Relaxed structures: SrRuO3

In SrRuO3, one Sr atom in 8 was replaced by Zr or Hf. All runs used one cell of 40 atoms, in which the atoms and the lattice relaxed.

Zr substituting for Sr in SrRuO3 (I4/mcm), 1 in 8, spin-polarized, relaxed in r2SCAN:
{"group": "I-4m2", "cell": {"a": 7.757, "c": 15.934}, "sites": [["O", "8g", 0.2337, 0.2337, 0.5], ["O", "8h", 0.2088, 0.2912, 0.75], ["O", "8i", 0, 0.201, 0.3622], ["O", "8i", 0, 0.2023, 0.885], ["O", "8i", 0, 0.2945, 0.1306], ["O", "8i", 0, 0.3256, 0.6332], ["Ru", "16j", 0.2457, 0.2522, 0.6258], ["Sr", "2a", 0, 0, 0], ["Sr", "2b", 0, 0, 0.5], ["Sr", "2c", 0, 0.5, 0.25], ["Sr", "4e", 0, 0, 0.2407], ["Sr", "4f", 0, 0.5, 0.0026], ["Zr", "2d", 0, 0.5, 0.75]]}

Zr substituting for Sr in SrRuO3 (I4/mcm), 1 in 8, spin-polarized, relaxed in PBEsol:
{"group": "I-4m2", "cell": {"a": 7.708, "c": 15.827}, "sites": [["O", "8g", 0.2329, 0.2329, 0.5], ["O", "8h", 0.2089, 0.2911, 0.75], ["O", "8i", 0, 0.1996, 0.3622], ["O", "8i", 0, 0.2011, 0.8849], ["O", "8i", 0, 0.2971, 0.1305], ["O", "8i", 0, 0.3271, 0.6336], ["Ru", "16j", 0.2456, 0.2519, 0.6258], ["Sr", "2a", 0, 0, 0], ["Sr", "2b", 0, 0, 0.5], ["Sr", "2c", 0, 0.5, 0.25], ["Sr", "4e", 0, 0, 0.2408], ["Sr", "4f", 0, 0.5, 0.0028], ["Zr", "2d", 0, 0.5, 0.75]]}

Hf substituting for Sr in SrRuO3 (I4/mcm), 1 in 8, spin-polarized, relaxed in r2SCAN:
{"group": "I-4m2", "cell": {"a": 7.752, "c": 15.937}, "sites": [["Hf", "2d", 0, 0.5, 0.75], ["O", "8g", 0.2334, 0.2334, 0.5], ["O", "8h", 0.2062, 0.2938, 0.75], ["O", "8i", 0, 0.2009, 0.3617], ["O", "8i", 0, 0.2019, 0.8854], ["O", "8i", 0, 0.294, 0.1311], ["O", "8i", 0, 0.3276, 0.6331], ["Ru", "16j", 0.2452, 0.2525, 0.6258], ["Sr", "2a", 0, 0, 0], ["Sr", "2b", 0, 0, 0.5], ["Sr", "2c", 0, 0.5, 0.25], ["Sr", "4e", 0, 0, 0.2403], ["Sr", "4f", 0, 0.5, 0.003]]}

Hf substituting for Sr in SrRuO3 (I4/mcm), 1 in 8, spin-polarized, relaxed in PBEsol:
{"group": "I-4m2", "cell": {"a": 7.704, "c": 15.83}, "sites": [["Hf", "2d", 0, 0.5, 0.75], ["O", "8g", 0.2326, 0.2326, 0.5], ["O", "8h", 0.2067, 0.2933, 0.75], ["O", "8i", 0, 0.1997, 0.3618], ["O", "8i", 0, 0.2008, 0.8852], ["O", "8i", 0, 0.2967, 0.1309], ["O", "8i", 0, 0.3287, 0.6334], ["Ru", "16j", 0.2452, 0.2522, 0.6258], ["Sr", "2a", 0, 0, 0], ["Sr", "2b", 0, 0, 0.5], ["Sr", "2c", 0, 0.5, 0.25], ["Sr", "4e", 0, 0, 0.2404], ["Sr", "4f", 0, 0.5, 0.0032]]}
